Relaxed structures: Mo4S4SeTe3

In Mo4S4SeTe3, one Mo atom in 8 (next to 4 S and 2 Se) was replaced by V or Nb. All runs used one cell of 24 atoms, in which the atoms and the lattice relaxed.

V substituting for Mo (next to 4 S and 2 Se) in Mo4S4SeTe3 (Cm), 1 in 8, relaxed in PBE+D3(BJ) (VASP):
24
Lattice="-1.1346 3.2833 5.5829 1.1353 3.2834 -5.5828 -13.0612 -1.6431 0.1648" pbc="T T T"
S -0.987 3.284 -4.049
S -7.413 3.282 -3.517
Mo -9.038 1.64 -2.93
V -2.821 3.284 -2.544
S -4.428 1.676 -1.898
Te -11.276 1.641 -1.41
Se -1.391 1.669 -1.279
Se -1.391 4.898 -1.279
Te -7.583 1.637 -0.663
Te -7.582 4.925 -0.663
Mo -9.639 -0.003 -0.049
Mo -9.637 3.283 -0.048
Mo -3.397 1.643 0.292
Mo -3.397 4.925 0.292
S -5.044 0 0.941
S -5.065 3.284 0.9
Te -11.941 -0.002 1.379
Te -11.939 3.282 1.38
S -2.096 3.283 1.506
S -8.546 3.281 2.067
Mo -10.175 1.64 2.654
Mo -3.96 3.284 3.039
S -5.563 1.608 3.685
Te -12.416 1.64 4.173

Nb substituting for Mo (next to 4 S and 2 Se) in Mo4S4SeTe3 (Cm), 1 in 8, relaxed in PBE+D3(BJ) (VASP):
24
Lattice="-1.1495 3.3025 5.6141 1.1498 3.3025 -5.614 -13.1014 -1.6519 0.1924" pbc="T T T"
S -0.934 3.303 -4.135
S -7.44 3.301 -3.497
Mo -9.063 1.65 -2.909
Nb -2.832 3.303 -2.567
S -4.486 1.625 -1.898
Te -11.295 1.651 -1.376
Se -1.361 1.63 -1.262
Se -1.361 4.975 -1.262
Te -7.625 1.65 -0.628
Te -7.624 4.953 -0.628
Mo -9.669 -0.001 -0.006
Mo -9.67 3.302 -0.002
Mo -3.403 1.646 0.273
Mo -3.403 4.959 0.273
S -5.079 0 0.859
S -5.059 3.303 0.892
Te -11.969 0 1.428
Te -11.97 3.301 1.43
S -2.116 3.303 1.499
S -8.59 3.302 2.119
Mo -10.21 1.65 2.705
Mo -3.975 3.303 3.051
S -5.636 1.678 3.716
Te -12.443 1.65 4.236
